Relaxed structures: InGa5Al2P8

One point defect at a time was put into InGa5Al2P8: Al-on-Ga antisite (site 1 of 5); In-on-Ga antisite (site 4 of 5); P interstitial. The perfect cell has 32 atoms. Its lattice was held, and the atoms relaxed.

A neutral Al-on-Ga antisite (site 1 of 5) in InGa5Al2P8 (Pm), 32-atom cell, relaxed in r2SCAN:
32
Lattice="0 7.7977 0 -6.7588 -3.8989 -0.0017 4.509 0 12.7408" pbc="T T T"
Al -3.378 1.949 0.002
Ga -3.376 5.848 0.002
P -2.353 0 0.845
P -2.353 3.899 0.845
P -5.524 -1.949 0.902
P -5.522 1.949 0.906
Ga -2.273 -0.002 3.214
Al 1.142 1.949 3.249
Ga -2.273 3.901 3.214
Al 1.139 5.848 3.251
P -4.508 0 4.021
P -1.13 1.949 3.982
P -4.508 3.899 4.021
P -1.13 5.848 3.987
Ga 2.256 0 6.375
Al -1.123 1.949 6.368
Ga 2.256 3.899 6.375
Al -1.123 5.848 6.37
P -3.383 -1.949 7.135
P 0.01 0 7.149
P -3.384 1.949 7.136
P 0.01 3.899 7.149
Ga -3.395 -1.949 9.489
Ga 0.021 0 9.522
Ga -3.396 1.949 9.492
Ga 0.021 3.899 9.522
P -2.251 0 10.205
P -2.251 3.899 10.205
P 1.132 1.949 10.348
P 1.131 5.848 10.351
In -2.253 0.001 12.724
In -2.253 3.898 12.724

A neutral Al-on-Ga antisite (site 1 of 5) in InGa5Al2P8 (Pm), 32-atom cell, relaxed in PBEsol:
32
Lattice="0 7.7795 0 -6.7399 -3.8897 0.0025 4.4885 0 12.7068" pbc="T T T"
Ga -3.365 5.835 0
P -2.346 -0.002 0.844
P -2.346 3.892 0.844
P -5.508 -1.945 0.9
P -5.508 1.945 0.904
Ga -2.27 -0.002 3.207
Al 1.134 1.945 3.241
Ga -2.27 3.892 3.207
Al 1.131 5.835 3.243
P -4.496 0 4.015
P -1.134 1.945 3.971
P -4.496 3.89 4.015
P -1.134 5.835 3.977
Al -1.125 -1.945 6.356
Ga 2.246 0 6.359
Al -1.125 1.945 6.354
Ga 2.246 3.89 6.359
P -3.379 -1.945 7.121
P 0.008 0 7.133
P -3.38 1.945 7.123
P 0.008 3.89 7.133
Ga -3.39 -1.945 9.47
Ga 0.016 -0.001 9.5
Ga -3.392 1.945 9.474
Ga 0.016 3.89 9.5
P -2.25 0 10.183
P -2.25 3.89 10.183
P 1.124 1.945 10.318
P 1.122 5.835 10.325
In -2.256 0 12.694
Al 1.123 1.945 12.706
In -2.256 3.889 12.694

A neutral In-on-Ga antisite (site 4 of 5) in InGa5Al2P8 (Pm), 32-atom cell, relaxed in r2SCAN:
32
Lattice="0 7.7977 0 -6.7588 -3.8989 -0.0017 4.509 0 12.7408" pbc="T T T"
Ga -3.375 -1.948 -0.001
Ga -3.375 1.948 -0.001
P -2.348 0 0.843
P -2.345 3.899 0.826
P -5.524 -1.944 0.885
P -5.524 1.944 0.885
Ga -2.273 0 3.211
Al 1.135 1.963 3.22
Ga -2.257 3.899 3.181
Al 1.135 5.835 3.22
P -4.507 3.899 3.878
P -4.507 0 4.021
P -1.129 1.95 3.981
P -1.129 5.848 3.981
Al -1.125 -1.949 6.37
In 2.252 0 6.372
Al -1.125 1.949 6.37
Ga 2.255 3.899 6.376
P 0.011 3.899 7.15
P -3.334 -1.861 7.184
P -0.098 0 7.202
P -3.334 1.861 7.184
Ga 3.37 1.963 9.525
Ga 0.019 3.899 9.526
Ga 3.37 5.834 9.525
Ga 0.003 0 9.558
P -2.253 0 10.247
P -2.252 3.899 10.206
P 1.13 1.95 10.353
P 1.13 5.848 10.353
In -2.251 3.899 12.723
In 4.506 3.899 12.735

A neutral In-on-Ga antisite (site 4 of 5) in InGa5Al2P8 (Pm), 32-atom cell, relaxed in PBEsol:
32
Lattice="0 7.7795 0 -6.7399 -3.8897 0.0025 4.4885 0 12.7068" pbc="T T T"
P -2.342 0 0.841
P -2.338 3.89 0.824
P -5.508 -1.94 0.884
P -5.508 1.94 0.884
Ga -2.27 0 3.202
Al 1.127 1.96 3.212
Ga -2.252 3.89 3.173
Al 1.127 5.82 3.212
P -4.496 3.89 3.871
P -4.495 0 4.015
P -1.133 1.945 3.969
P -1.133 5.834 3.969
In 2.241 0 6.353
Al -1.125 1.946 6.354
Ga 2.244 3.89 6.36
Al -1.125 5.833 6.354
P 0.009 3.89 7.135
P -3.33 -1.858 7.171
P -0.1 0 7.186
P -3.33 1.858 7.171
Ga -0.001 0 9.536
Ga 3.354 1.958 9.503
Ga 0.014 3.89 9.505
Ga 3.354 5.822 9.503
P -2.252 0 10.224
P -2.251 3.89 10.184
P 1.121 1.945 10.327
P 1.121 5.834 10.327
Ga 1.126 1.943 12.705
In -2.253 3.89 12.693
In 4.486 3.89 12.7
Ga 1.126 5.836 12.705

A neutral P interstitial in InGa5Al2P8 (Pm), 32-atom cell, relaxed in r2SCAN:
33
Lattice="0 7.7977 0 -6.7588 -3.8989 -0.0017 4.509 0 12.7408" pbc="T T T"
Ga -3.362 1.794 0.03
In -0.044 7.671 0.062
Ga -3.44 5.575 0.65
P -5.49 1.868 0.947
P -2.223 3.686 0.915
P -2.342 -0.102 1.058
P -5.676 -2.101 1.185
Ga -2.239 3.841 3.254
Al 1.164 5.807 3.295
Ga -2.235 -0.011 3.382
Al 1.101 1.91 3.461
P -1.108 5.797 4.014
P -4.494 -0.029 4.099
P -1.149 1.95 4.079
P -4.474 3.857 4.051
Al -1.139 2.007 6.364
Ga -4.482 3.9 6.384
Ga 2.264 3.903 6.432
Al -1.123 5.844 6.376
P -0.015 0.06 6.992
P -3.351 1.964 7.114
P -3.373 -1.953 7.159
P 0.005 3.904 7.153
Ga -0.028 0.154 9.309
Ga -3.263 1.993 9.43
Ga -3.39 -1.925 9.503
Ga 0.021 3.88 9.504
P 1.176 5.921 9.756
P -2.239 0.025 10.193
P -2.226 3.946 10.276
P 1.145 1.978 10.351
P 0.731 -0.972 11.588
In -2.1 -0.114 12.716

A neutral P interstitial in InGa5Al2P8 (Pm), 32-atom cell, relaxed in PBEsol:
33
Lattice="0 7.7795 0 -6.7399 -3.8897 0.0025 4.4885 0 12.7068" pbc="T T T"
Ga -3.348 1.787 0.024
In -0.069 7.637 0.057
Ga -3.468 5.524 0.647
P -5.471 1.868 0.944
P -2.199 3.669 0.895
P -2.363 -0.127 1.04
P -5.695 -2.113 1.191
Ga -2.236 3.835 3.229
Al 1.158 5.793 3.285
Ga -2.233 -0.017 3.37
Al 1.088 1.905 3.466
P -4.458 3.848 4.038
P -1.11 5.779 3.998
P -4.483 -0.03 4.091
P -1.162 1.946 4.068
Al -1.142 2.014 6.355
Ga -4.463 3.889 6.369
Ga 2.256 3.893 6.418
Al -1.121 5.828 6.36
P -0.012 0.063 6.956
P -3.366 -1.948 7.145
P -3.35 1.957 7.109
P 0.009 3.902 7.151
Ga -0.029 0.158 9.268
Ga -3.249 1.997 9.422
Ga -3.384 -1.919 9.484
Ga 0.03 3.883 9.502
P 1.178 5.926 9.751
P -2.227 0.024 10.167
P 1.139 1.966 10.328
P -2.217 3.946 10.258
P 0.721 -0.918 11.588
In -2.078 -0.118 12.676
